Crystal record: CsRb3Cr2F12 (P-4m2)

The starting structure is that of RbK3Mn2F12 (P-4m2), with Mn replaced by Cr, Rb replaced by Cs, and K replaced by Rb.

Method
VASP relaxed the atoms and the lattice in PBE+U, with PBE PAW potentials (F, Cr_pv, Rb_sv, Cs_sv), a 520 eV cutoff, Gaussian smearing of 0.05 eV, U = 3.7 eV on Cr d and 4×4×3 k-points along the computed cell's own vectors. r2SCAN was run once at that geometry, with no U, from the same starting spins. Its potential for Cr has the 3p shell in the core. The spins are collinear and spin–orbit coupling is left out, so no moment has an orbital part. An atom's moment is the part within a sphere round it, so the atoms' moments needn't add up to the cell's. In a test, such moments on V to Ni lay typically 0.2 to 0.4 μB from measured ordered moments. In a test, a search of spin orders like the one below ended with antiparallel spins for three in four known antiferromagnets, and with parallel ones for seven in eight ferromagnets.

Computing times, on virtual CPUs of a shared Intel Xeon server
Method | k-points | Work | Runs | Total CPU time
PBE+U (VASP) | 4×4×3 | 1 cell of 18 atoms, relaxed | 4 | 91 min
r2SCAN (VASP) | 4×4×3 | 1 cell of 18 atoms, fixed geometry | 1 | 80 min
A total includes any relaxation, mostly from another method's geometry, and further runs for band edges, spin states, other properties or references, whose cells and meshes can differ.

The PBE+U formation energy is against the pure elements, each relaxed by the same method but with no U on Cr. It includes the fitted corrections of Wang et al. (2021) that the Materials Project uses: −0.462 eV for each F and −1.999 eV for each Cr. In a test on known compounds, such values lay typically 0.05 eV per atom from measured enthalpies, and over 0.18 in one case of ten. It doesn't show whether the crystal is stable against other compounds.

Structure
The crystal is tetragonal, P-4m2 (No. 115), with a = 6.319 Å, c = 8.702 Å. These and the sites are of the conventional cell, and the computed one has 18 atoms.

Element | Site | Position | Spin moment in PBE+U (μB) | Spin moment in r2SCAN (μB)
F | 2g | 0, 1/2, 0.4549 | −0.02 | −0.01
F | 2g | 0, 1/2, 0.0303 | −0.02 | −0.02
F | 8l | 0.2074, 0.2889, 0.2421 | 0.00 | 0.01
Cr | 2g | 0, 1/2, 0.2419 | 2.01 | 1.95
Rb | 1a | 0, 0, 0 | 0.00 | 0.00
Rb | 1b | 1/2, 1/2, 0 | 0.00 | 0.00
Rb | 1d | 0, 0, 1/2 | 0.00 | 0.00
Cs | 1c | 1/2, 1/2, 1/2 | 0.00 | 0.00

Results
Property | Method and value
Net spin moment of the 18-atom cell | PBE+U gives 4.00 μB, r2SCAN gives 4.01 μB
Formation energy | PBE+U gives −2.983 eV/atom
Volume | PBE+U gives 19.30 Å³ per atom

In PBE+U the state given has parallel spins, and a gap at the computed k-points. Its spins started with sizes of 4 μB on Cr. The crystal was first relaxed from a start with parallel spins, and one other pattern of signs was then tried at that geometry. The first state is the one given. The other had antiparallel spins that cancel, and lay within 1 meV per atom of Cr of it, above or below. So small a difference leaves the true order open. The relaxation kept the symmetry of the atoms and their starting spins. Any distortions of under 0.02 Å were then averaged out.